Relaxed structures: Y2N

In Y2N, every Y atom was replaced by Ga or Mo. Each began in the structure of Y2N, and the atoms and the lattice relaxed within its symmetry.

Y2N (I41/amd), relaxed in OFR2 (VASP):
{"group": "I4_1/amd", "origin": 2, "cell": {"a": 4.817, "c": 10.511}, "sites": [["N", "4b", 0, 0.25, 0.375], ["Y", "8e", 0, 0.25, 0.1431]]}

Y2N (I41/amd), relaxed in HSE06 (our DFT code):
{"group": "I4_1/amd", "origin": 2, "cell": {"a": 4.823, "c": 10.697}, "sites": [["N", "4b", 0, 0.25, 0.375], ["Y", "8e", 0, 0.25, 0.1445]]}

Y2N (I41/amd), relaxed in vdW-DF-cx (SIESTA):
{"group": "I4_1/amd", "origin": 2, "cell": {"a": 4.833, "c": 10.379}, "sites": [["N", "4b", 0, 0.25, 0.375], ["Y", "8e", 0, 0.25, 0.1411]]}

Ga2N (I41/amd), unstable to distortion according to a learned potential, relaxed in r2SCAN (our DFT code):
{"group": "I4_1/amd", "origin": 2, "cell": {"a": 4.579, "c": 7.339}, "sites": [["Ga", "8e", 0, 0.25, 0.1037], ["N", "4b", 0, 0.25, 0.375]]}

Ga2N (I41/amd), unstable to distortion according to a learned potential, relaxed in PBEsol (our DFT code):
{"group": "I4_1/amd", "origin": 2, "cell": {"a": 4.535, "c": 7.405}, "sites": [["Ga", "8e", 0, 0.25, 0.1033], ["N", "4b", 0, 0.25, 0.375]]}

Ga2N (I41/amd), unstable to distortion according to a learned potential, relaxed in HSE06 (our DFT code):
{"group": "I4_1/amd", "origin": 2, "cell": {"a": 4.573, "c": 7.427}, "sites": [["Ga", "8e", 0, 0.25, 0.1071], ["N", "4b", 0, 0.25, 0.375]]}

Mo2N (I41/amd), unstable to distortion according to a learned potential, relaxed in OFR2 (VASP):
{"group": "I4_1/amd", "origin": 2, "cell": {"a": 4.245, "c": 7.91}, "sites": [["Mo", "8e", 0, 0.25, 0.1113], ["N", "4b", 0, 0.25, 0.375]]}

Mo2N (I41/amd), unstable to distortion according to a learned potential, relaxed in HSE06 (our DFT code):
{"group": "I4_1/amd", "origin": 2, "cell": {"a": 4.221, "c": 7.884}, "sites": [["Mo", "8e", 0, 0.25, 0.112], ["N", "4b", 0, 0.25, 0.375]]}

Mo2N (I41/amd), unstable to distortion according to a learned potential, relaxed in vdW-DF-cx (SIESTA):
{"group": "I4_1/amd", "origin": 2, "cell": {"a": 4.239, "c": 7.946}, "sites": [["Mo", "8e", 0, 0.25, 0.1119], ["N", "4b", 0, 0.25, 0.375]]}
